Relaxed structures: SnPtS2Se2

In SnPtS2Se2, every Sn atom was replaced by Ti, V or Hf. Each began in the structure of SnPtS2Se2, and the atoms and the lattice relaxed within its symmetry.

SnPtS2Se2 (P3m1), relaxed in PBE+D3(BJ) (VASP):
{"group": "P3m1", "cell": {"a": 3.696, "c": 22.193}, "sites": [["Pt", "1c", "2/3", "1/3", 0.3094], ["Pt", "1c", "2/3", "1/3", 0.8113], ["S", "1a", 0, 0, 0.2565], ["S", "1a", 0, 0, 0.4912], ["S", "1a", 0, 0, 0.7583], ["S", "1c", "2/3", "1/3", 0.1339], ["Se", "1a", 0, 0, 0.9939], ["Se", "1b", "1/3", "2/3", 0.3678], ["Se", "1b", "1/3", "2/3", 0.8698], ["Se", "1c", "2/3", "1/3", 0.6314], ["Sn", "1b", "1/3", "2/3", 0.0682], ["Sn", "1b", "1/3", "2/3", 0.5583]]}

TiPtS2Se2 (P3m1), relaxed in PBE+D3(BJ) (VASP):
{"group": "P3m1", "cell": {"a": 3.542, "c": 22.159}, "sites": [["Pt", "1c", "2/3", "1/3", 0.3089], ["Pt", "1c", "2/3", "1/3", 0.8086], ["S", "1a", 0, 0, 0.2525], ["S", "1a", 0, 0, 0.499], ["S", "1a", 0, 0, 0.7521], ["S", "1c", "2/3", "1/3", 0.1287], ["Se", "1a", 0, 0, 0.9987], ["Se", "1b", "1/3", "2/3", 0.3719], ["Se", "1b", "1/3", "2/3", 0.8716], ["Se", "1c", "2/3", "1/3", 0.6293], ["Ti", "1b", "1/3", "2/3", 0.0703], ["Ti", "1b", "1/3", "2/3", 0.5586]]}

VPtS2Se2 (P3m1), spin-polarized, relaxed in PBE+D3(BJ) (VASP):
{"group": "P3m1", "cell": {"a": 3.493, "c": 21.996}, "sites": [["Pt", "1c", "2/3", "1/3", 0.3087], ["Pt", "1c", "2/3", "1/3", 0.8082], ["S", "1a", 0, 0, 0.2507], ["S", "1a", 0, 0, 0.4996], ["S", "1a", 0, 0, 0.7501], ["S", "1c", "2/3", "1/3", 0.1285], ["Se", "1a", 0, 0, 0.0008], ["Se", "1b", "1/3", "2/3", 0.3738], ["Se", "1b", "1/3", "2/3", 0.8733], ["Se", "1c", "2/3", "1/3", 0.6275], ["V", "1b", "1/3", "2/3", 0.0714], ["V", "1b", "1/3", "2/3", 0.5575]]}

HfPtS2Se2 (P3m1), relaxed in PBE+D3(BJ) (VASP):
{"group": "P3m1", "cell": {"a": 3.643, "c": 22.613}, "sites": [["Hf", "1b", "1/3", "2/3", 0.0695], ["Hf", "1b", "1/3", "2/3", 0.5589], ["Pt", "1c", "2/3", "1/3", 0.3092], ["Pt", "1c", "2/3", "1/3", 0.8091], ["S", "1a", 0, 0, 0.2562], ["S", "1a", 0, 0, 0.4962], ["S", "1a", 0, 0, 0.756], ["S", "1c", "2/3", "1/3", 0.1313], ["Se", "1a", 0, 0, 0.9966], ["Se", "1b", "1/3", "2/3", 0.368], ["Se", "1b", "1/3", "2/3", 0.868], ["Se", "1c", "2/3", "1/3", 0.6311]]}

VPtS2Se2 (P3m1), held on the lattice of SnPtS2Se2, spin-polarized, relaxed in PBE+D3(BJ) (VASP):
{"group": "P3m1", "cell": {"a": 3.697, "c": 22.203}, "sites": [["Pt", "1c", "2/3", "1/3", 0.3092], ["Pt", "1c", "2/3", "1/3", 0.813], ["S", "1a", 0, 0, 0.2559], ["S", "1a", 0, 0, 0.5081], ["S", "1a", 0, 0, 0.7597], ["S", "1c", "2/3", "1/3", 0.1149], ["Se", "1a", 0, 0, 0.9968], ["Se", "1b", "1/3", "2/3", 0.3683], ["Se", "1b", "1/3", "2/3", 0.8721], ["Se", "1c", "2/3", "1/3", 0.6273], ["V", "1b", "1/3", "2/3", 0.0647], ["V", "1b", "1/3", "2/3", 0.5602]]}
